Relaxed structures: AlVC2

Films of AlVC2 with (10-10) faces were cut to different thicknesses. Each has the bulk's composition, and bare surfaces. Indices refer to the conventional cell of the ordered crystal (P63mc). The in-plane lattice was held at the bulk's, and all atoms relaxed.

The (10-10) surface of AlVC2 (P63mc), 5.7 Å film, relaxed in PBEsol (GPAW):
16
Lattice="3.2952 0 0 0 9.8306 0 0 0 17.7562" pbc="T T F"
C 0 2.624 6.501
Al 0 0.59 6.805
V 1.648 3.424 7.102
C 1.648 9.395 7.277
C 1.648 5.413 7.47
V 1.648 7.491 7.946
Al 0 5.329 8.585
C 1.648 2.58 8.873
C 0 7.496 8.883
Al 1.648 0.413 9.171
V 0 2.576 9.81
C 0 0.497 10.286
C 0 4.479 10.479
V 0 8.339 10.655
Al 1.648 5.505 10.951
C 1.648 7.539 11.255
